Relaxed structures: Ga4Al3P3Sb4

In Ga4Al3P3Sb4, every P atom was replaced by N or As. Each began in the structure of Ga4Al3P3Sb4, and the atoms and the lattice relaxed within its symmetry.

Ga4Al3N3Sb4 (R3m), unstable to distortion according to a learned potential, relaxed in r2SCAN (VASP):
{"group": "R3m", "cell": {"a": 3.817, "c": 68.41}, "sites": [["Al", "3a", 0, 0, 0.1533], ["Al", "3a", 0, 0, 0.5792], ["Al", "3a", 0, 0, 0.7057], ["Ga", "3a", 0, 0, 0.0046], ["Ga", "3a", 0, 0, 0.2794], ["Ga", "3a", 0, 0, 0.4296], ["Ga", "3a", 0, 0, 0.8541], ["N", "3a", 0, 0, 0.0332], ["N", "3a", 0, 0, 0.1803], ["N", "3a", 0, 0, 0.6064], ["Sb", "3a", 0, 0, 0.319], ["Sb", "3a", 0, 0, 0.4673], ["Sb", "3a", 0, 0, 0.745], ["Sb", "3a", 0, 0, 0.893]]}

Ga4Al3N3Sb4 (R3m), unstable to distortion according to a learned potential, relaxed in PBEsol (VASP):
{"group": "R3m", "cell": {"a": 3.733, "c": 69.648}, "sites": [["Al", "3a", 0, 0, 0.2957], ["Al", "3a", 0, 0, 0.4199], ["Al", "3a", 0, 0, 0.8453], ["Ga", "3a", 0, 0, 0.146], ["Ga", "3a", 0, 0, 0.5702], ["Ga", "3a", 0, 0, 0.7204], ["Ga", "3a", 0, 0, 0.9953], ["N", "3a", 0, 0, 0.3931], ["N", "3a", 0, 0, 0.8187], ["N", "3a", 0, 0, 0.9672], ["Sb", "3a", 0, 0, 0.1074], ["Sb", "3a", 0, 0, 0.2564], ["Sb", "3a", 0, 0, 0.5328], ["Sb", "3a", 0, 0, 0.6815]]}

Ga4Al3As3Sb4 (R3m), relaxed in r2SCAN (VASP):
{"group": "R3m", "cell": {"a": 4.216, "c": 72.191}, "sites": [["Al", "3a", 0, 0, 0.1453], ["Al", "3a", 0, 0, 0.5732], ["Al", "3a", 0, 0, 0.7117], ["As", "3a", 0, 0, 0.035], ["As", "3a", 0, 0, 0.1793], ["As", "3a", 0, 0, 0.6073], ["Ga", "3a", 0, 0, 0.0008], ["Ga", "3a", 0, 0, 0.2843], ["Ga", "3a", 0, 0, 0.4286], ["Ga", "3a", 0, 0, 0.8564], ["Sb", "3a", 0, 0, 0.3211], ["Sb", "3a", 0, 0, 0.4651], ["Sb", "3a", 0, 0, 0.7488], ["Sb", "3a", 0, 0, 0.8932]]}

Ga4Al3As3Sb4 (R3m), relaxed in PBEsol (VASP):
{"group": "R3m", "cell": {"a": 4.208, "c": 72.046}, "sites": [["Al", "3a", 0, 0, 0.1453], ["Al", "3a", 0, 0, 0.5732], ["Al", "3a", 0, 0, 0.7116], ["As", "3a", 0, 0, 0.035], ["As", "3a", 0, 0, 0.1795], ["As", "3a", 0, 0, 0.6074], ["Ga", "3a", 0, 0, 0.0007], ["Ga", "3a", 0, 0, 0.2843], ["Ga", "3a", 0, 0, 0.4286], ["Ga", "3a", 0, 0, 0.8564], ["Sb", "3a", 0, 0, 0.321], ["Sb", "3a", 0, 0, 0.4651], ["Sb", "3a", 0, 0, 0.7487], ["Sb", "3a", 0, 0, 0.8931]]}

Ga4Al3As3Sb4 (R3m), held on the lattice of Ga4Al3P3Sb4, relaxed in r2SCAN (VASP):
{"group": "R3m", "cell": {"a": 4.148, "c": 71.23}, "sites": [["Al", "3a", 0, 0, 0.1453], ["Al", "3a", 0, 0, 0.5733], ["Al", "3a", 0, 0, 0.7116], ["As", "3a", 0, 0, 0.0351], ["As", "3a", 0, 0, 0.1794], ["As", "3a", 0, 0, 0.6074], ["Ga", "3a", 0, 0, 0.0009], ["Ga", "3a", 0, 0, 0.2844], ["Ga", "3a", 0, 0, 0.4285], ["Ga", "3a", 0, 0, 0.8564], ["Sb", "3a", 0, 0, 0.3211], ["Sb", "3a", 0, 0, 0.465], ["Sb", "3a", 0, 0, 0.7486], ["Sb", "3a", 0, 0, 0.8931]]}

Ga4Al3As3Sb4 (R3m), held on the lattice of Ga4Al3P3Sb4, relaxed in PBEsol (VASP):
{"group": "R3m", "cell": {"a": 4.137, "c": 71.062}, "sites": [["Al", "3a", 0, 0, 0.1454], ["Al", "3a", 0, 0, 0.5733], ["Al", "3a", 0, 0, 0.7116], ["As", "3a", 0, 0, 0.035], ["As", "3a", 0, 0, 0.1796], ["As", "3a", 0, 0, 0.6075], ["Ga", "3a", 0, 0, 0.0008], ["Ga", "3a", 0, 0, 0.2843], ["Ga", "3a", 0, 0, 0.4286], ["Ga", "3a", 0, 0, 0.8563], ["Sb", "3a", 0, 0, 0.321], ["Sb", "3a", 0, 0, 0.465], ["Sb", "3a", 0, 0, 0.7486], ["Sb", "3a", 0, 0, 0.893]]}
